Relaxed structures: In4P2NSb

Biaxial strain was applied to In4P2NSb in the (0001) plane. Positive strain is tensile. Indices refer to the conventional cell of the ordered crystal (R3m). The atoms and the rest of the lattice relaxed, so that the only stress is the imposed one.

In4P2NSb (R3m), relaxed in WC (SIESTA):
{"group": "R3m", "cell": {"a": 4.115, "c": 41.41}, "sites": [["In", "3a", 0, 0, 0.1977], ["In", "3a", 0, 0, 0.429], ["In", "3a", 0, 0, 0.6784], ["In", "3a", 0, 0, 0.9476], ["N", "3a", 0, 0, 0.0001], ["P", "3a", 0, 0, 0.2584], ["P", "3a", 0, 0, 0.7412], ["Sb", "3a", 0, 0, 0.4977]]}

In4P2NSb (R3m), -0.5% biaxial strain in the (0001) plane, relaxed in r2SCAN (VASP):
{"group": "R3m", "cell": {"a": 4.091, "c": 41.321}, "sites": [["In", "3a", 0, 0, 0.0525], ["In", "3a", 0, 0, 0.3213], ["In", "3a", 0, 0, 0.5709], ["In", "3a", 0, 0, 0.8024], ["N", "3a", 0, 0, 0.0002], ["P", "3a", 0, 0, 0.2587], ["P", "3a", 0, 0, 0.7418], ["Sb", "3a", 0, 0, 0.5022]]}

In4P2NSb (R3m), -0.5% biaxial strain in the (0001) plane, relaxed in PBEsol (VASP):
{"group": "R3m", "cell": {"a": 4.06, "c": 41.325}, "sites": [["In", "3a", 0, 0, 0.198], ["In", "3a", 0, 0, 0.429], ["In", "3a", 0, 0, 0.6784], ["In", "3a", 0, 0, 0.9479], ["N", "3a", 0, 0, 0], ["P", "3a", 0, 0, 0.2583], ["P", "3a", 0, 0, 0.741], ["Sb", "3a", 0, 0, 0.4975]]}

In4P2NSb (R3m), -0.5% biaxial strain in the (0001) plane, relaxed in WC (SIESTA):
{"group": "R3m", "cell": {"a": 4.095, "c": 41.547}, "sites": [["In", "3a", 0, 0, 0.0522], ["In", "3a", 0, 0, 0.3216], ["In", "3a", 0, 0, 0.571], ["In", "3a", 0, 0, 0.8022], ["N", "3a", 0, 0, 0.9999], ["P", "3a", 0, 0, 0.2589], ["P", "3a", 0, 0, 0.7417], ["Sb", "3a", 0, 0, 0.5024]]}

In4P2NSb (R3m), +0.5% biaxial strain in the (0001) plane, relaxed in r2SCAN (VASP):
{"group": "R3m", "cell": {"a": 4.132, "c": 41.06}, "sites": [["In", "3a", 0, 0, 0.0528], ["In", "3a", 0, 0, 0.3213], ["In", "3a", 0, 0, 0.571], ["In", "3a", 0, 0, 0.8028], ["N", "3a", 0, 0, 0.0001], ["P", "3a", 0, 0, 0.2584], ["P", "3a", 0, 0, 0.7416], ["Sb", "3a", 0, 0, 0.5019]]}

In4P2NSb (R3m), +0.5% biaxial strain in the (0001) plane, relaxed in PBEsol (VASP):
{"group": "R3m", "cell": {"a": 4.1, "c": 41.049}, "sites": [["In", "3a", 0, 0, 0.1977], ["In", "3a", 0, 0, 0.4288], ["In", "3a", 0, 0, 0.6784], ["In", "3a", 0, 0, 0.9476], ["N", "3a", 0, 0, 0.0001], ["P", "3a", 0, 0, 0.2584], ["P", "3a", 0, 0, 0.7413], ["Sb", "3a", 0, 0, 0.4977]]}

In4P2NSb (R3m), +0.5% biaxial strain in the (0001) plane, relaxed in WC (SIESTA):
{"group": "R3m", "cell": {"a": 4.136, "c": 41.267}, "sites": [["In", "3a", 0, 0, 0.0525], ["In", "3a", 0, 0, 0.3217], ["In", "3a", 0, 0, 0.5711], ["In", "3a", 0, 0, 0.8025], ["N", "3a", 0, 0, 0.9999], ["P", "3a", 0, 0, 0.2586], ["P", "3a", 0, 0, 0.7415], ["Sb", "3a", 0, 0, 0.5022]]}

In4P2NSb (R3m), +1% biaxial strain in the (0001) plane, relaxed in r2SCAN (VASP):
{"group": "R3m", "cell": {"a": 4.152, "c": 40.935}, "sites": [["In", "3a", 0, 0, 0.1971], ["In", "3a", 0, 0, 0.4289], ["In", "3a", 0, 0, 0.6786], ["In", "3a", 0, 0, 0.9471], ["N", "3a", 0, 0, 0.9999], ["P", "3a", 0, 0, 0.2584], ["P", "3a", 0, 0, 0.7417], ["Sb", "3a", 0, 0, 0.4982]]}

In4P2NSb (R3m), +1% biaxial strain in the (0001) plane, relaxed in PBEsol (VASP):
{"group": "R3m", "cell": {"a": 4.121, "c": 40.912}, "sites": [["In", "3a", 0, 0, 0.0526], ["In", "3a", 0, 0, 0.3216], ["In", "3a", 0, 0, 0.5713], ["In", "3a", 0, 0, 0.8025], ["N", "3a", 0, 0, 0.9999], ["P", "3a", 0, 0, 0.2585], ["P", "3a", 0, 0, 0.7415], ["Sb", "3a", 0, 0, 0.5021]]}

In4P2NSb (R3m), +1% biaxial strain in the (0001) plane, relaxed in WC (SIESTA):
{"group": "R3m", "cell": {"a": 4.157, "c": 41.129}, "sites": [["In", "3a", 0, 0, 0.0527], ["In", "3a", 0, 0, 0.3217], ["In", "3a", 0, 0, 0.5712], ["In", "3a", 0, 0, 0.8027], ["N", "3a", 0, 0, 0.9998], ["P", "3a", 0, 0, 0.2584], ["P", "3a", 0, 0, 0.7415], ["Sb", "3a", 0, 0, 0.502]]}

In4P2NSb (R3m), +1% biaxial strain in the (0001) plane, other dimensions held, relaxed in r2SCAN (VASP):
{"group": "R3m", "cell": {"a": 4.152, "c": 41.187}, "sites": [["In", "3a", 0, 0, 0.1972], ["In", "3a", 0, 0, 0.429], ["In", "3a", 0, 0, 0.6787], ["In", "3a", 0, 0, 0.9472], ["N", "3a", 0, 0, 0.9997], ["P", "3a", 0, 0, 0.2584], ["P", "3a", 0, 0, 0.7416], ["Sb", "3a", 0, 0, 0.4982]]}

In4P2NSb (R3m), +1% biaxial strain in the (0001) plane, other dimensions held, relaxed in PBEsol (VASP):
{"group": "R3m", "cell": {"a": 4.121, "c": 41.186}, "sites": [["In", "3a", 0, 0, 0.0525], ["In", "3a", 0, 0, 0.3216], ["In", "3a", 0, 0, 0.5712], ["In", "3a", 0, 0, 0.8024], ["N", "3a", 0, 0, 0.0001], ["P", "3a", 0, 0, 0.2586], ["P", "3a", 0, 0, 0.7416], ["Sb", "3a", 0, 0, 0.5021]]}

In4P2NSb (R3m), +1% biaxial strain in the (0001) plane, other dimensions held, relaxed in WC (SIESTA):
{"group": "R3m", "cell": {"a": 4.157, "c": 41.408}, "sites": [["In", "3a", 0, 0, 0.0526], ["In", "3a", 0, 0, 0.3217], ["In", "3a", 0, 0, 0.5711], ["In", "3a", 0, 0, 0.8025], ["N", "3a", 0, 0, 0], ["P", "3a", 0, 0, 0.2585], ["P", "3a", 0, 0, 0.7415], ["Sb", "3a", 0, 0, 0.502]]}
